Y4Sb3S (Pmm2)

Y4Sb3S was built from Sc4Sb3Se (Pmm2) by replacing Sc by Y, then replacing Se by S.

Structure relaxed by r2SCAN in the program VASP. Also run on that structure: the hybrid HSE06 (VASP). Relaxed separately: PBEsol (VASP) and the machine-learned potential PET-OMAD-S.

Computing times, on virtual CPUs of a shared AMD EPYC server
Method | k-points | One run
r2SCAN (VASP) | 9×5×5 | not given
r2SCAN (GPAW) | 9×5×5 | 5.3 min on 8 CPUs
PBEsol (VASP) | 9×5×5 | not given
r2SCAN+rVV10 (VASP) | 9×5×5 | not given
HSE06 (VASP) | 8×4×4 | not given
PET-OMAD-S | n/a | under 1 s on 1 CPU
One run is the wall time to compute the 8-atom cell from scratch, at fixed geometry with those k-points, plus any analysis of its bands, orbitals and charges, which differs between methods. HSE06 (VASP) takes its exact exchange from every second k-point along each axis.

The formation energy's elemental references include the S8 molecule. HSE06 tends to make a metal's bands too wide and its moments too large, so a GGA is often nearer to measurement. The density of states is a broadened average over interpolated bands, and can be 20% or more from the value at the Fermi level itself. The k-mesh alone can make changes of about 3% in the density of states, so its trend here is hardly resolved.

The crystal is orthorhombic (Pmm2). Its primitive cell in fractional coordinates:
a, b, c = 4.262, 7.292, 7.382 Å; α, β, γ = 90°, 90°, 90°
Y 0 0.2562 0.0007
Y 0 0.7438 0.0007
Y 0.5 0.2534 0.4861
Y 0.5 0.7466 0.4861
S 0.5 0.5 0.1621
Sb 0 0 0.3264
Sb 0 0.5 0.6611
Sb 0.5 0 0.8289

Method | Formation energy (eV/atom) | Volume per atom (Å³) | Bulk modulus (GPa) | Density of states at E_F (states/eV per atom)
r2SCAN | −1.498 | 28.68 | n/a | 0.34
HSE06 | n/a | n/a | n/a | 0.25
PBEsol | −1.292 | 27.52 | n/a | 0.36
PET-OMAD-S | −1.307 | 27.48 | 65 | n/a

It has no band gap in r2SCAN, and the states at the Fermi level are mainly Y d. It has none in HSE06 either.

At 0 K, PET-OMAD-S finds no imaginary vibration in a supercell of 16 atoms.